Relaxed structures: Zr8Mo4CN3

Hydrostatic pressure was applied to Zr8Mo4CN3. The atoms and the lattice relaxed at each pressure.

Zr8Mo4CN3 (P-3m1), unstable to distortion according to a learned potential, relaxed in PBEsol:
{"group": "P-3m1", "cell": {"a": 3.142, "c": 29.284}, "sites": [["C", "1b", 0, 0, 0.5], ["Mo", "2d", "1/3", "2/3", 0.3737], ["Mo", "2d", "1/3", "2/3", 0.8755], ["N", "1a", 0, 0, 0], ["N", "2c", 0, 0, 0.2491], ["Zr", "2d", "1/3", "2/3", 0.0455], ["Zr", "2d", "1/3", "2/3", 0.2035], ["Zr", "2d", "1/3", "2/3", 0.5463], ["Zr", "2d", "1/3", "2/3", 0.7055]]}

Zr8Mo4CN3 (P-3m1), at 4 GPa, relaxed in r2SCAN:
{"group": "P-3m1", "cell": {"a": 3.166, "c": 28.98}, "sites": [["C", "1b", 0, 0, 0.5], ["Mo", "2d", "1/3", "2/3", 0.3738], ["Mo", "2d", "1/3", "2/3", 0.8755], ["N", "1a", 0, 0, 0], ["N", "2c", 0, 0, 0.2492], ["Zr", "2d", "1/3", "2/3", 0.0467], ["Zr", "2d", "1/3", "2/3", 0.2024], ["Zr", "2d", "1/3", "2/3", 0.547], ["Zr", "2d", "1/3", "2/3", 0.7045]]}

Zr8Mo4CN3 (P-3m1), at 4 GPa, relaxed in PBEsol:
{"group": "P-3m1", "cell": {"a": 3.124, "c": 28.987}, "sites": [["C", "1b", 0, 0, 0.5], ["Mo", "2d", "1/3", "2/3", 0.3739], ["Mo", "2d", "1/3", "2/3", 0.8755], ["N", "1a", 0, 0, 0], ["N", "2c", 0, 0, 0.2492], ["Zr", "2d", "1/3", "2/3", 0.0459], ["Zr", "2d", "1/3", "2/3", 0.2032], ["Zr", "2d", "1/3", "2/3", 0.5467], ["Zr", "2d", "1/3", "2/3", 0.705]]}

Zr8Mo4CN3 (P-3m1), at 8 GPa, relaxed in r2SCAN:
{"group": "P-3m1", "cell": {"a": 3.149, "c": 28.68}, "sites": [["C", "1b", 0, 0, 0.5], ["Mo", "2d", "1/3", "2/3", 0.3739], ["Mo", "2d", "1/3", "2/3", 0.8754], ["N", "1a", 0, 0, 0], ["N", "2c", 0, 0, 0.2494], ["Zr", "2d", "1/3", "2/3", 0.047], ["Zr", "2d", "1/3", "2/3", 0.2022], ["Zr", "2d", "1/3", "2/3", 0.5473], ["Zr", "2d", "1/3", "2/3", 0.704]]}

Zr8Mo4CN3 (P-3m1), at 8 GPa, relaxed in PBEsol:
{"group": "P-3m1", "cell": {"a": 3.114, "c": 28.563}, "sites": [["C", "1b", 0, 0, 0.5], ["Mo", "2d", "1/3", "2/3", 0.374], ["Mo", "2d", "1/3", "2/3", 0.8754], ["N", "1a", 0, 0, 0], ["N", "2c", 0, 0, 0.2494], ["Zr", "2d", "1/3", "2/3", 0.0465], ["Zr", "2d", "1/3", "2/3", 0.2028], ["Zr", "2d", "1/3", "2/3", 0.5473], ["Zr", "2d", "1/3", "2/3", 0.7042]]}

Zr8Mo4CN3 (P-3m1), at 16 GPa, relaxed in r2SCAN:
{"group": "P-3m1", "cell": {"a": 3.126, "c": 27.977}, "sites": [["C", "1b", 0, 0, 0.5], ["Mo", "2d", "1/3", "2/3", 0.374], ["Mo", "2d", "1/3", "2/3", 0.8755], ["N", "1a", 0, 0, 0], ["N", "2c", 0, 0, 0.2494], ["Zr", "2d", "1/3", "2/3", 0.0479], ["Zr", "2d", "1/3", "2/3", 0.2012], ["Zr", "2d", "1/3", "2/3", 0.5482], ["Zr", "2d", "1/3", "2/3", 0.7032]]}

Zr8Mo4CN3 (P-3m1), at 16 GPa, relaxed in PBEsol:
{"group": "P-3m1", "cell": {"a": 3.095, "c": 27.829}, "sites": [["C", "1b", 0, 0, 0.5], ["Mo", "2d", "1/3", "2/3", 0.3741], ["Mo", "2d", "1/3", "2/3", 0.8755], ["N", "1a", 0, 0, 0], ["N", "2c", 0, 0, 0.2493], ["Zr", "2d", "1/3", "2/3", 0.0475], ["Zr", "2d", "1/3", "2/3", 0.2016], ["Zr", "2d", "1/3", "2/3", 0.5483], ["Zr", "2d", "1/3", "2/3", 0.7035]]}
